Crystal record: YTaS6 (Pm)

The starting structure is that of TiS3 (P2_1/m), with Ti replaced by equal parts of Y and Ta in one ordered arrangement.

We optimised the atoms and lattice with plane-wave r2SCAN+D3(BJ) in VASP, keeping the symmetry. For comparison we relaxed it with PBE+D3(BJ) (VASP).

Computing times, on virtual CPUs of a shared server
Method | k-points | One run
r2SCAN+D3(BJ) (VASP) | 8×11×4 | not given
r2SCAN+D3(BJ) (GPAW) | 8×11×4 | 4.8 min on 8 CPUs
PBE+D3(BJ) (VASP) | 8×11×4 | not given
r2SCAN (VASP) | 8×11×4 | not given
One run is the wall time to compute the 8-atom cell from scratch, at fixed geometry with those k-points, plus any analysis of its bands, orbitals and charges, which differs between methods.

The formation energy's elemental references include the S8 molecule.

The crystal is monoclinic, Pm (No. 6), with a = 5.114 Å, b = 3.547 Å, c = 9.168 Å, β = 96.7°. Its sites are S 1b (0.875, 1/2, 0.171), 1a (0.133, 0, 0.856), 1a (0.231, 0, 0.426), 1b (0.754, 1/2, 0.533), 1a (0.534, 0, 0.846), 1b (0.479, 1/2, 0.174); Y 1b (0.280, 1/2, 0.654); Ta 1a (0.714, 0, 0.340). Y has 8 S at 2.72 to 2.79 Å; Ta has 8 S at 2.49 to 2.68 Å.

Method | Formation energy (eV/atom) | Volume per atom (Å³)
r2SCAN+D3(BJ) | −1.244 | 20.64
PBE+D3(BJ) | −1.140 | 20.15

It has no band gap in r2SCAN+D3(BJ).